Orthorhombic Ba2CdAsBi from first principles

The starting structure is a calculated one, made by putting other elements into a structure from the Materials Project or the Crystallography Open Database and relaxing it with the learned potential PET-OMat.

The geometry is from HSE06 (our DFT code, 420 eV cutoff) under symmetry constraints. Single-point runs followed with TASK (VASP). Values from r2SCAN (our DFT code) and the machine-learned potential PET-MAD-S 1.6+D3(BJ) follow a separate relaxation.

Computing times, on virtual CPUs of a shared AMD EPYC server
Method | k-points | One run
HSE06 (our DFT code) | 6×6×3 | 90 s on 8 CPUs
HSE06 (VASP) | 3×3×2 | not given
r2SCAN (our DFT code) | 6×6×3 | 2.2 min on 1 CPU
TASK (VASP) | 6×6×3 | not given
PET-MAD-S 1.6+D3(BJ) | n/a | under 1 s on 1 CPU
One run is the wall time to compute the 10-atom cell from scratch, at fixed geometry with those k-points, plus any analysis of its bands, orbitals and charges, which differs between methods. Semilocal runs correct the energies, forces and stresses of HSE06 (VASP) for a coarse k-mesh, and a single run's time leaves them out.

Spin-orbit coupling is left out of the properties listed below, though the crystal holds Bi. TASK is a meta-GGA for band gaps, whose exchange depends strongly on the kinetic energy density, with LDA correlation.

The crystal is orthorhombic (Cmc21). Its primitive cell in POSCAR format:
Ba2CdAsBi
1.0
2.3908 -8.8773 0
2.3908 8.8773 0
0 0 8.5537
As Cd Ba Bi
2 2 4 2
Direct
0.8325 0.1675 0.2393
0.1675 0.8325 0.7393
0.5945 0.4055 0.6607
0.4055 0.5945 0.1607
0.962 0.038 0.5014
0.038 0.962 0.0014
0.7812 0.2188 0.8738
0.2188 0.7812 0.3738
0.5708 0.4292 0.2999
0.4292 0.5708 0.7999

At 0 K, PBEsol in our DFT code finds no imaginary vibration at the zone centre.

Band gap (eV): HSE06 gives 0.40, r2SCAN gives 0.22, TASK gives 0.79
Formation energy (eV/atom): HSE06 gives −1.016, r2SCAN gives −1.059, PET-MAD-S 1.6+D3(BJ) gives −1.072
Volume per atom (Å³): HSE06 gives 36.31, r2SCAN gives 36.41, PET-MAD-S 1.6+D3(BJ) gives 35.43
Bulk modulus (GPa): PET-MAD-S 1.6+D3(BJ) gives 34
Harmonic-mean electron mass (m_e): TASK gives 0.202
Harmonic-mean hole mass (m_e): TASK gives 0.35

In HSE06 the gap is direct; the valence edge is mainly Bi p.